Tetragonal Nb4VCo5 from first principles

This crystal was derived from Nb4VRh5 (P4/mmm) by replacing Rh by Co.

r2SCAN: meta-GGA DFT (VASP), gave the structure
PBEsol: plane-wave DFT (VASP), relaxed for itself
RPA@r2SCAN: random-phase approximation (VASP), at the r2SCAN geometry
SevenNet-l3i5: machine-learned potential, relaxed for itself

Computing times, on virtual CPUs of a shared Intel Xeon server
Method | k-points | One run
r2SCAN (VASP) | 12×12×2 | 4.2 min on 6 CPUs
PBEsol (VASP) | 12×12×2 | 4.3 min on 2 CPUs
RPA@r2SCAN (VASP) | n/a | 3.3 h on 16 CPUs
SevenNet-l3i5 | n/a | under 1 s on 1 CPU
One run is the wall time to compute the 10-atom cell from scratch, at fixed geometry with those k-points, plus any analysis of its bands, orbitals and charges, which differs between methods. The RPA's time for a cell covers about twenty starts of its program, on the primitive cell and several k-meshes, which count as one run.

The properties listed below are for a state with no moment on Co. The RPA's numerical error is about 5 meV per atom in a crystal with a clear gap and 15 in one without, or at times three times that, so it doesn't resolve smaller differences. Its formation energies count from magnetic elements whose own energies can be 0.1 to 0.2 eV per atom off. The density of states is a broadened average over interpolated bands, and can be 20% or more from the value at the Fermi level itself.

Formation energy (eV/atom): r2SCAN gives 0.018, PBEsol gives −0.113, RPA@r2SCAN gives −0.029, SevenNet-l3i5 gives −0.037
Volume per atom (Å³): r2SCAN gives 13.40, PBEsol gives 13.14, SevenNet-l3i5 gives 13.93
Density of states at E_F (states/eV per atom): r2SCAN gives 1.01, PBEsol gives 1.12

It has no band gap in r2SCAN, and the states at the Fermi level are mainly Co d and Nb d.

At 0 K, SevenNet-l3i5 finds almost no stiffness against one strain.

{"space_group": "P4/mmm (No. 123)", "abc_angstrom": [2.773, 2.773, 17.425], "angles": [90, 90, 90], "sites": [["V", "1a", 0, 0, 0], ["Nb", "2g", 0, 0, 0.1904], ["Nb", "2g", 0, 0, 0.3966], ["Co", "1d", 0.5, 0.5, 0.5], ["Co", "2h", 0.5, 0.5, 0.0774], ["Co", "2h", 0.5, 0.5, 0.293]]}